Relaxed structures: TaNbCN

The amount of P in TaNbCN was varied, by putting it in place of one C atom in cells of 36 and 16 atoms. In each cell the atoms and the lattice relaxed.

TaNbCN (P3m1), relaxed in SCAN (VASP):
{"group": "P3m1", "cell": {"a": 3.012, "c": 5.487}, "sites": [["C", "1a", 0, 0, 0.4979], ["N", "1a", 0, 0, 0.0021], ["Nb", "1b", "1/3", "2/3", 0.7435], ["Ta", "1c", "2/3", "1/3", 0.2565]]}

P substituting for C in TaNbCN (P3m1), 11.1% P, relaxed in PBEsol (VASP):
{"group": "R3m", "cell": {"a": 9.096, "c": 16.499}, "sites": [["C", "3a", 0, 0, 0.5001], ["C", "3a", 0, 0, 0.8329], ["C", "18c", 0.0009, 0.3335, 0.4996], ["N", "3a", 0, 0, 0.3355], ["N", "3a", 0, 0, 0.6672], ["N", "3a", 0, 0, 0.9987], ["N", "18c", 0.0003, 0.3288, 0.667], ["Nb", "9b", 0.2153, 0.4307, 0.9198], ["Nb", "9b", 0.2219, 0.111, 0.5812], ["Nb", "9b", 0.222, 0.111, 0.9144], ["P", "3a", 0, 0, 0.1673], ["Ta", "9b", 0.0976, 0.5488, 0.7466], ["Ta", "9b", 0.1106, 0.2213, 0.4188], ["Ta", "9b", 0.1108, 0.2216, 0.7522]]}

P substituting for C in TaNbCN (P3m1), 25% P, relaxed in PBEsol (VASP):
{"group": "P3m1", "cell": {"a": 6.118, "c": 5.573}, "sites": [["C", "3d", 0.0004, 0.5002, 0.4985], ["N", "1a", 0, 0, 0.0021], ["N", "3d", 0.0003, 0.5001, 0.0007], ["Nb", "1c", "2/3", "1/3", 0.7372], ["Nb", "3d", 0.1747, 0.3493, 0.7596], ["P", "1a", 0, 0, 0.5012], ["Ta", "1b", "1/3", "2/3", 0.2632], ["Ta", "3d", 0.3505, 0.1753, 0.2399]]}

P substituting for C in TaNbCN (P3m1), 25% P, relaxed in SCAN (VASP):
{"group": "P3m1", "cell": {"a": 6.124, "c": 5.616}, "sites": [["C", "3d", 0.0008, 0.5004, 0.4971], ["N", "1a", 0, 0, 0.0031], ["N", "3d", 0.0004, 0.5002, 0.0019], ["Nb", "1c", "2/3", "1/3", 0.7361], ["Nb", "3d", 0.1743, 0.3486, 0.7581], ["P", "1a", 0, 0, 0.4988], ["Ta", "1b", "1/3", "2/3", 0.2649], ["Ta", "3d", 0.3521, 0.1761, 0.2419]]}
